Relaxed structures: Ti2N

One point defect at a time was put into Ti2N: N vacancy; O interstitial. The perfect cell has 30 atoms. Its lattice was held, and the atoms relaxed.

A neutral N vacancy in Ti2N (I41/amd), 30-atom cell, relaxed in PBEsol (VASP):
{"group": "I-4", "cell": {"a": 9.185, "c": 8.775}, "sites": [["N", "2d", 0, 0.5, 0.75], ["N", "8g", 0.0991, 0.1998, 0.2479], ["N", "8g", 0.1, 0.7, 0.5004], ["Ti", "4e", 0, 0, 0.2387], ["Ti", "4f", 0, 0.5, 0.5175], ["Ti", "8g", 0.0935, 0.704, 0.734], ["Ti", "8g", 0.0997, 0.2, 0.4807], ["Ti", "8g", 0.101, 0.1997, 0.0155], ["Ti", "8g", 0.1024, 0.702, 0.2677]]}

A neutral O interstitial in Ti2N (I41/amd), 30-atom cell, relaxed in PBEsol (VASP):
{"group": "I-4", "cell": {"a": 9.185, "c": 8.775}, "sites": [["N", "2b", 0, 0, 0.5], ["N", "2c", 0, 0.5, 0.25], ["N", "8g", 0.1003, 0.2002, 0.7508], ["N", "8g", 0.1012, 0.6988, 0.0002], ["O", "2a", 0, 0, 0], ["Ti", "4e", 0, 0, 0.2644], ["Ti", "4f", 0, 0.5, 0.0183], ["Ti", "8g", 0.099, 0.6969, 0.7674], ["Ti", "8g", 0.0991, 0.199, 0.9821], ["Ti", "8g", 0.101, 0.1981, 0.5197], ["Ti", "8g", 0.1051, 0.6965, 0.2322]]}
